Relaxed structures: Hf2ZrMoO8

In Hf2ZrMoO8, every Mo atom was replaced by Si, Ge or Sn. Each began in the structure of Hf2ZrMoO8, and the atoms and the lattice relaxed within its symmetry.

Hf2ZrSiO8 (Amm2), unstable to distortion according to a learned potential, relaxed in PBE (VASP):
{"group": "Amm2", "cell": {"a": 3.706, "b": 6.564, "c": 11.045}, "sites": [["Hf", "4d", 0, 0.2479, 0.7334], ["O", "2a", 0, 0, 0.0862], ["O", "2a", 0, 0, 0.318], ["O", "2a", 0, 0, 0.576], ["O", "2a", 0, 0, 0.8444], ["O", "4e", 0.5, 0.2091, 0.4332], ["O", "4e", 0.5, 0.2119, 0.6587], ["Si", "2b", 0.5, 0, 0.5282], ["Zr", "2b", 0.5, 0, 0.9966]]}

Hf2ZrGeO8 (Amm2), unstable to distortion according to a learned potential, relaxed in PBE (VASP):
{"group": "Amm2", "cell": {"a": 3.621, "b": 6.9, "c": 10.786}, "sites": [["Ge", "2b", 0.5, 0, 0.5098], ["Hf", "4d", 0, 0.2474, 0.2456], ["O", "2a", 0, 0, 0.0913], ["O", "2a", 0, 0, 0.329], ["O", "2a", 0, 0, 0.5804], ["O", "2a", 0, 0, 0.8459], ["O", "4e", 0.5, 0.2273, 0.4169], ["O", "4e", 0.5, 0.2374, 0.6589], ["Zr", "2b", 0.5, 0, 0.0007]]}
